Computed properties of HfSi2Ge3 (Imm2)

This crystal was built from SnSi2Ge3 (Imm2; itself made from SiGe by substitution) by replacing Sn by Hf.

How was it computed?
We optimised the atoms and lattice with plane-wave PBEsol in GPAW, keeping the symmetry. For comparison we relaxed it with the machine-learned potential SevenNet-l3i5.

Computing times, on virtual CPUs of a shared server
Method | k-points | One run
PBEsol (GPAW) | 9×9×9 | 2.8 min on 4 CPUs
SevenNet-l3i5 | n/a | 2.2 s on 1 CPU
One run is the wall time to compute the 6-atom cell from scratch, at fixed geometry with those k-points, plus any analysis of its bands, orbitals and charges, which differs between methods.

The density of states is a broadened average over interpolated bands, and can be 20% or more from the value at the Fermi level itself.

Where are the atoms?
data_HfSi2Ge3
_symmetry_space_group_name_H-M 'Imm2'
_symmetry_Int_Tables_number 44
_cell_length_a 3.92
_cell_length_b 12.521
_cell_length_c 5.791
_cell_angle_alpha 90
_cell_angle_beta 90
_cell_angle_gamma 90
loop_
_atom_site_label
_atom_site_fract_x
_atom_site_fract_y
_atom_site_fract_z
Si1 0 0.3298 0.0066
Ge1 0 0.1773 0.2618
Ge2 0 0.5 0.2059
Hf1 0 0 0.0074

What does the calculation predict?
Property | Method and value
Formation energy (eV/atom) | PBEsol gives 0.302, SevenNet-l3i5 gives 0.248
Volume per atom (Å³) | PBEsol gives 23.69, SevenNet-l3i5 gives 23.80
Density of states at E_F (states/eV per atom) | PBEsol gives 0.21

It has no band gap in PBEsol.

What is known of its stability?
At 0 K, SevenNet-l3i5 finds it unstable against strain. In PBEsol it is unstable against its elements.